Relaxed structures: TiNi9Sb2

One point defect at a time was put into TiNi9Sb2: Sb-on-Ti antisite; Ni vacancy (site 2 of 4); Ni vacancy (site 4 of 4). The perfect cell has 48 atoms. Its lattice was held, and the atoms relaxed.

TiNi9Sb2 (P4/mmm), relaxed in r2SCAN:
{"group": "P4/mmm", "cell": {"a": 3.662, "c": 10.901}, "sites": [["Ni", "1c", 0.5, 0.5, 0], ["Ni", "2e", 0, 0.5, 0.5], ["Ni", "2h", 0.5, 0.5, 0.3309], ["Ni", "4i", 0, 0.5, 0.1583], ["Sb", "2g", 0, 0, 0.3293], ["Ti", "1a", 0, 0, 0]]}

TiNi9Sb2 (P4/mmm), relaxed in PBEsol:
{"group": "P4/mmm", "cell": {"a": 3.648, "c": 10.868}, "sites": [["Ni", "1c", 0.5, 0.5, 0], ["Ni", "2e", 0, 0.5, 0.5], ["Ni", "2h", 0.5, 0.5, 0.3308], ["Ni", "4i", 0, 0.5, 0.1582], ["Sb", "2g", 0, 0, 0.3293], ["Ti", "1a", 0, 0, 0]]}

A neutral Sb-on-Ti antisite in TiNi9Sb2 (P4/mmm), 48-atom cell, relaxed in r2SCAN:
{"group": "I4/mmm", "cell": {"a": 7.323, "c": 21.803}, "sites": [["Ni", "8h", 0.2458, 0.2458, 0.5], ["Ni", "16m", 0.2498, 0.2498, 0.1658], ["Ni", "16n", 0, 0.2501, 0.4206], ["Ni", "16n", 0, 0.2505, 0.2506], ["Ni", "16n", 0, 0.2543, 0.0811], ["Sb", "2a", 0, 0, 0], ["Sb", "4e", 0, 0, 0.1665], ["Sb", "4e", 0, 0, 0.3356], ["Sb", "8g", 0, 0.5, 0.165], ["Ti", "2b", 0, 0, 0.5], ["Ti", "4c", 0, 0.5, 0]]}

A neutral Sb-on-Ti antisite in TiNi9Sb2 (P4/mmm), 48-atom cell, relaxed in PBEsol:
{"group": "I4/mmm", "cell": {"a": 7.297, "c": 21.736}, "sites": [["Ni", "8h", 0.2457, 0.2457, 0.5], ["Ni", "16m", 0.2498, 0.2498, 0.1658], ["Ni", "16n", 0, 0.2501, 0.4206], ["Ni", "16n", 0, 0.2504, 0.2505], ["Ni", "16n", 0, 0.2545, 0.0811], ["Sb", "2a", 0, 0, 0], ["Sb", "4e", 0, 0, 0.1663], ["Sb", "4e", 0, 0, 0.3356], ["Sb", "8g", 0, 0.5, 0.1651], ["Ti", "2b", 0, 0, 0.5], ["Ti", "4c", 0, 0.5, 0]]}

A neutral Ni vacancy (site 2 of 4) in TiNi9Sb2 (P4/mmm), 48-atom cell, relaxed in r2SCAN:
{"group": "Immm", "cell": {"a": 7.323, "b": 7.323, "c": 21.803}, "sites": [["Ni", "2a", 0, 0, 0], ["Ni", "2c", 0, 0, 0.5], ["Ni", "2d", 0, 0.5, 0], ["Ni", "4i", 0, 0, 0.1689], ["Ni", "4i", 0, 0, 0.3281], ["Ni", "4j", 0, 0.5, 0.1705], ["Ni", "4j", 0, 0.5, 0.3294], ["Ni", "8l", 0, 0.2482, 0.4144], ["Ni", "8l", 0, 0.2484, 0.0839], ["Ni", "8l", 0, 0.2504, 0.2494], ["Ni", "8n", 0.2492, 0.2501, 0], ["Ni", "16o", 0.2495, 0.2507, 0.3294], ["Sb", "8m", 0.243, 0.5, 0.4171], ["Sb", "8m", 0.2498, 0.5, 0.0854], ["Ti", "8m", 0.2487, 0, 0.2499]]}

A neutral Ni vacancy (site 2 of 4) in TiNi9Sb2 (P4/mmm), 48-atom cell, relaxed in PBEsol:
{"group": "Immm", "cell": {"a": 7.297, "b": 7.297, "c": 21.736}, "sites": [["Ni", "2b", 0, 0.5, 0.5], ["Ni", "2c", 0, 0, 0.5], ["Ni", "2d", 0, 0.5, 0], ["Ni", "4i", 0, 0, 0.1706], ["Ni", "4i", 0, 0, 0.3294], ["Ni", "4j", 0, 0.5, 0.1719], ["Ni", "4j", 0, 0.5, 0.331], ["Ni", "8l", 0, 0.2496, 0.2505], ["Ni", "8l", 0, 0.252, 0.416], ["Ni", "8l", 0, 0.2524, 0.0856], ["Ni", "8n", 0.2494, 0.2493, 0.5], ["Ni", "16o", 0.2495, 0.2491, 0.1706], ["Sb", "8m", 0.2424, 0, 0.0827], ["Sb", "8m", 0.2494, 0, 0.4146], ["Ti", "8m", 0.2486, 0.5, 0.2501]]}

A neutral Ni vacancy (site 4 of 4) in TiNi9Sb2 (P4/mmm), 48-atom cell, relaxed in r2SCAN:
{"group": "Imm2", "cell": {"a": 7.323, "b": 7.323, "c": 21.803}, "sites": [["Ni", "2a", 0, 0, 0], ["Ni", "2a", 0, 0, 0.1724], ["Ni", "2a", 0, 0, 0.499], ["Ni", "2a", 0, 0, 0.6706], ["Ni", "2a", 0, 0, 0.8288], ["Ni", "2b", 0, 0.5, 0.1699], ["Ni", "2b", 0, 0.5, 0.3285], ["Ni", "2b", 0, 0.5, 0.5018], ["Ni", "2b", 0, 0.5, 0.6726], ["Ni", "2b", 0, 0.5, 0.8291], ["Ni", "2b", 0, 0.5, 0.9973], ["Ni", "4d", 0, 0.2487, 0.5848], ["Ni", "4d", 0, 0.2493, 0.0841], ["Ni", "4d", 0, 0.2509, 0.915], ["Ni", "4d", 0, 0.2516, 0.75], ["Ni", "4d", 0, 0.252, 0.2499], ["Ni", "4d", 0, 0.2535, 0.4164], ["Ni", "8e", 0.2472, 0.2466, 0.8293], ["Ni", "8e", 0.2496, 0.2481, 0.1714], ["Ni", "8e", 0.25, 0.2522, 0.9996], ["Sb", "4c", 0.2411, 0, 0.4107], ["Sb", "4c", 0.2491, 0.5, 0.085], ["Sb", "4c", 0.2497, 0.5, 0.5854], ["Sb", "4c", 0.2497, 0, 0.9153], ["Ti", "4c", 0.2418, 0, 0.2533], ["Ti", "4c", 0.2489, 0, 0.7498]]}

A neutral Ni vacancy (site 4 of 4) in TiNi9Sb2 (P4/mmm), 48-atom cell, relaxed in PBEsol:
{"group": "Imm2", "cell": {"a": 7.297, "b": 7.297, "c": 21.736}, "sites": [["Ni", "2a", 0, 0, 0.0001], ["Ni", "2a", 0, 0, 0.1724], ["Ni", "2a", 0, 0, 0.499], ["Ni", "2a", 0, 0, 0.6706], ["Ni", "2a", 0, 0, 0.8288], ["Ni", "2b", 0, 0.5, 0.17], ["Ni", "2b", 0, 0.5, 0.3285], ["Ni", "2b", 0, 0.5, 0.5017], ["Ni", "2b", 0, 0.5, 0.6727], ["Ni", "2b", 0, 0.5, 0.829], ["Ni", "2b", 0, 0.5, 0.9974], ["Ni", "4d", 0, 0.2489, 0.5849], ["Ni", "4d", 0, 0.2494, 0.0842], ["Ni", "4d", 0, 0.2514, 0.915], ["Ni", "4d", 0, 0.2514, 0.7501], ["Ni", "4d", 0, 0.2518, 0.25], ["Ni", "4d", 0, 0.254, 0.4163], ["Ni", "8e", 0.2476, 0.2465, 0.8293], ["Ni", "8e", 0.2496, 0.2481, 0.1714], ["Ni", "8e", 0.2499, 0.2522, 0.9996], ["Sb", "4c", 0.2407, 0, 0.4107], ["Sb", "4c", 0.2492, 0.5, 0.085], ["Sb", "4c", 0.2494, 0, 0.9153], ["Sb", "4c", 0.2497, 0.5, 0.5854], ["Ti", "4c", 0.2417, 0, 0.2532], ["Ti", "4c", 0.2489, 0, 0.7498]]}
